Relaxed structures: BaMgGa3

In BaMgGa3, a fraction x of the Ga atoms was replaced by Al. Every composition used one cell of 10 atoms with 6 of these sites, and the atoms and the lattice relaxed.

BaMgGa3 (started in F222), relaxed in PBEsol (our DFT code) (doubtful: it relaxed to a cell whose proportions differ from the given one's by over 8%):
{"group": "I-4m2", "cell": {"a": 4.508, "c": 11.323}, "sites": [["Ba", "2a", 0, 0, 0], ["Ga", "2c", 0, 0.5, 0.25], ["Ga", "4e", 0, 0, 0.3861], ["Mg", "2d", 0, 0.5, 0.75]]}

BaMgGa3 (F222), relaxed in r2SCAN+D3(BJ)-ATM (our DFT code):
{"group": "F222", "cell": {"a": 6.39, "b": 6.392, "c": 11.408}, "sites": [["Ba", "4a", 0, 0, 0], ["Ga", "4c", 0.25, 0.25, 0.25], ["Ga", "8g", 0, 0, 0.3855], ["Mg", "4d", 0.25, 0.25, 0.75]]}

BaMgGa3 (F222), relaxed in HSEsol (our DFT code):
{"group": "F222", "cell": {"a": 6.371, "b": 6.375, "c": 11.348}, "sites": [["Ba", "4a", 0, 0, 0], ["Ga", "4c", 0.25, 0.25, 0.25], ["Ga", "8g", 0, 0, 0.3863], ["Mg", "4d", 0.25, 0.25, 0.75]]}

BaMgGa3 (started in F222), relaxed in LDA (SIESTA):
{"group": "I-4m2", "cell": {"a": 4.465, "c": 11.2}, "sites": [["Ba", "2a", 0, 0, 0], ["Ga", "2c", 0, 0.5, 0.25], ["Ga", "4e", 0, 0, 0.3861], ["Mg", "2d", 0, 0.5, 0.75]]}

Ba2Mg2AlGa5 (C222), relaxed in PBEsol (our DFT code) (doubtful: it relaxed to a cell whose proportions differ from the given one's by over 8%):
{"group": "C222", "cell": {"a": 6.377, "b": 11.358, "c": 6.377}, "sites": [["Al", "2d", 0, 0, 0.5], ["Ba", "4k", 0.25, 0.25, 0.7525], ["Ga", "2b", 0, 0.5, 0], ["Ga", "8l", 0.2494, 0.1363, 0.2508], ["Mg", "2a", 0, 0, 0], ["Mg", "2c", 0, 0.5, 0.5]]}

Ba2Mg2AlGa5 (C222), relaxed in r2SCAN+D3(BJ)-ATM (our DFT code):
{"group": "C222", "cell": {"a": 6.391, "b": 11.454, "c": 6.394}, "sites": [["Al", "2d", 0, 0, 0.5], ["Ba", "4k", 0.25, 0.25, 0.7529], ["Ga", "2b", 0, 0.5, 0], ["Ga", "8l", 0.2491, 0.1356, 0.2511], ["Mg", "2a", 0, 0, 0], ["Mg", "2c", 0, 0.5, 0.5]]}

Ba2Mg2AlGa5 (C222), relaxed in HSE06 (our DFT code):
{"group": "C222", "cell": {"a": 6.433, "b": 11.557, "c": 6.439}, "sites": [["Al", "2d", 0, 0, 0.5], ["Ba", "4k", 0.25, 0.25, 0.7524], ["Ga", "2b", 0, 0.5, 0], ["Ga", "8l", 0.2491, 0.1362, 0.251], ["Mg", "2a", 0, 0, 0], ["Mg", "2c", 0, 0.5, 0.5]]}

Ba2Mg2AlGa5 (C222), relaxed in LDA (SIESTA):
{"group": "C222", "cell": {"a": 6.317, "b": 11.238, "c": 6.317}, "sites": [["Al", "2d", 0, 0, 0.5], ["Ba", "4k", 0.25, 0.25, 0.7526], ["Ga", "2b", 0, 0.5, 0], ["Ga", "8l", 0.2494, 0.1362, 0.2508], ["Mg", "2a", 0, 0, 0], ["Mg", "2c", 0, 0.5, 0.5]]}

BaMgAl2Ga (F222), relaxed in r2SCAN (our DFT code):
{"group": "F222", "cell": {"a": 6.525, "b": 6.526, "c": 11.638}, "sites": [["Al", "8g", 0, 0, 0.3847], ["Ba", "4a", 0, 0, 0], ["Ga", "4d", 0.25, 0.25, 0.75], ["Mg", "4c", 0.25, 0.25, 0.25]]}

BaMgAl2Ga (F222), relaxed in PBEsol (our DFT code) (doubtful: it relaxed to a cell whose proportions differ from the given one's by over 8%):
{"group": "F222", "cell": {"a": 6.445, "b": 6.448, "c": 11.555}, "sites": [["Al", "8g", 0, 0, 0.3854], ["Ba", "4a", 0, 0, 0], ["Ga", "4d", 0.25, 0.25, 0.75], ["Mg", "4c", 0.25, 0.25, 0.25]]}

BaMgAl2Ga (F222), relaxed in OFR2 (VASP):
{"group": "F222", "cell": {"a": 6.46, "b": 6.466, "c": 11.562}, "sites": [["Al", "8g", 0, 0, 0.3848], ["Ba", "4a", 0, 0, 0], ["Ga", "4d", 0.25, 0.25, 0.75], ["Mg", "4c", 0.25, 0.25, 0.25]]}

BaMgAl2Ga (F222), relaxed in r2SCAN+D3(BJ)-ATM (our DFT code):
{"group": "F222", "cell": {"a": 6.488, "b": 6.491, "c": 11.589}, "sites": [["Al", "8g", 0, 0, 0.3848], ["Ba", "4a", 0, 0, 0], ["Ga", "4d", 0.25, 0.25, 0.75], ["Mg", "4c", 0.25, 0.25, 0.25]]}

BaMgAl2Ga (started in F222), relaxed in HSE06 (our DFT code):
{"group": "I-4m2", "cell": {"a": 4.603, "c": 11.675}, "sites": [["Al", "4e", 0, 0, 0.3855], ["Ba", "2a", 0, 0, 0], ["Ga", "2c", 0, 0.5, 0.25], ["Mg", "2d", 0, 0.5, 0.75]]}

BaMgAl2Ga (started in F222), relaxed in HSEsol (our DFT code):
{"group": "I-4m2", "cell": {"a": 4.557, "c": 11.591}, "sites": [["Al", "4e", 0, 0, 0.3855], ["Ba", "2a", 0, 0, 0], ["Ga", "2c", 0, 0.5, 0.25], ["Mg", "2d", 0, 0.5, 0.75]]}

BaMgAl2Ga (F222), relaxed in LDA (SIESTA):
{"group": "F222", "cell": {"a": 6.386, "b": 6.388, "c": 11.453}, "sites": [["Al", "8g", 0, 0, 0.3856], ["Ba", "4a", 0, 0, 0], ["Ga", "4d", 0.25, 0.25, 0.75], ["Mg", "4c", 0.25, 0.25, 0.25]]}

Ba2Mg2Al5Ga (C222), relaxed in PBEsol (our DFT code) (doubtful: it relaxed to a cell whose proportions differ from the given one's by over 8%):
{"group": "C222", "cell": {"a": 6.462, "b": 11.604, "c": 6.46}, "sites": [["Al", "2d", 0, 0, 0.5], ["Al", "8l", 0.2487, 0.3641, 0.2484], ["Ba", "4k", 0.25, 0.25, 0.7504], ["Ga", "2b", 0, 0.5, 0], ["Mg", "2a", 0, 0, 0], ["Mg", "2c", 0, 0.5, 0.5]]}

Ba2Mg2Al5Ga (C222), relaxed in r2SCAN+D3(BJ)-ATM (our DFT code):
{"group": "C222", "cell": {"a": 6.5, "b": 11.658, "c": 6.499}, "sites": [["Al", "2d", 0, 0, 0.5], ["Al", "8l", 0.2489, 0.3647, 0.2487], ["Ba", "4k", 0.25, 0.25, 0.7508], ["Ga", "2b", 0, 0.5, 0], ["Mg", "2a", 0, 0, 0], ["Mg", "2c", 0, 0.5, 0.5]]}

Ba2Mg2Al5Ga (C222), relaxed in HSE06 (our DFT code):
{"group": "C222", "cell": {"a": 6.514, "b": 11.729, "c": 6.514}, "sites": [["Al", "2d", 0, 0, 0.5], ["Al", "8l", 0.2494, 0.3641, 0.2492], ["Ba", "4k", 0.25, 0.25, 0.7509], ["Ga", "2b", 0, 0.5, 0], ["Mg", "2a", 0, 0, 0], ["Mg", "2c", 0, 0.5, 0.5]]}

Ba2Mg2Al5Ga (C222), relaxed in LDA (SIESTA):
{"group": "C222", "cell": {"a": 6.404, "b": 11.506, "c": 6.401}, "sites": [["Al", "2d", 0, 0, 0.5], ["Al", "8l", 0.2485, 0.3639, 0.2483], ["Ba", "4k", 0.25, 0.25, 0.7504], ["Ga", "2b", 0, 0.5, 0], ["Mg", "2a", 0, 0, 0], ["Mg", "2c", 0, 0.5, 0.5]]}

BaMgAl3 (F222), relaxed in r2SCAN (our DFT code):
{"group": "F222", "cell": {"a": 6.54, "b": 6.542, "c": 11.788}, "sites": [["Al", "4d", 0.25, 0.25, 0.75], ["Al", "8g", 0, 0, 0.3858], ["Ba", "4a", 0, 0, 0], ["Mg", "4c", 0.25, 0.25, 0.25]]}

BaMgAl3 (F222), relaxed in OFR2 (VASP):
{"group": "F222", "cell": {"a": 6.485, "b": 6.487, "c": 11.709}, "sites": [["Al", "4d", 0.25, 0.25, 0.75], ["Al", "8g", 0, 0, 0.386], ["Ba", "4a", 0, 0, 0], ["Mg", "4c", 0.25, 0.25, 0.25]]}

BaMgAl3 (F222), relaxed in r2SCAN+D3(BJ)-ATM (our DFT code):
{"group": "F222", "cell": {"a": 6.505, "b": 6.507, "c": 11.745}, "sites": [["Al", "4d", 0.25, 0.25, 0.75], ["Al", "8g", 0, 0, 0.3859], ["Ba", "4a", 0, 0, 0], ["Mg", "4c", 0.25, 0.25, 0.25]]}

BaMgAl3 (F222), relaxed in HSE06 (our DFT code):
{"group": "F222", "cell": {"a": 6.512, "b": 6.514, "c": 11.811}, "sites": [["Al", "4c", 0.25, 0.25, 0.25], ["Al", "8g", 0, 0, 0.3864], ["Ba", "4a", 0, 0, 0], ["Mg", "4d", 0.25, 0.25, 0.75]]}

BaMgAl3 (F222), relaxed in HSEsol (our DFT code):
{"group": "F222", "cell": {"a": 6.463, "b": 6.464, "c": 11.735}, "sites": [["Al", "4c", 0.25, 0.25, 0.25], ["Al", "8g", 0, 0, 0.3867], ["Ba", "4a", 0, 0, 0], ["Mg", "4d", 0.25, 0.25, 0.75]]}

BaMgAl3 (F222), relaxed in LDA (SIESTA):
{"group": "F222", "cell": {"a": 6.414, "b": 6.417, "c": 11.573}, "sites": [["Al", "4d", 0.25, 0.25, 0.75], ["Al", "8g", 0, 0, 0.3867], ["Ba", "4a", 0, 0, 0], ["Mg", "4c", 0.25, 0.25, 0.25]]}
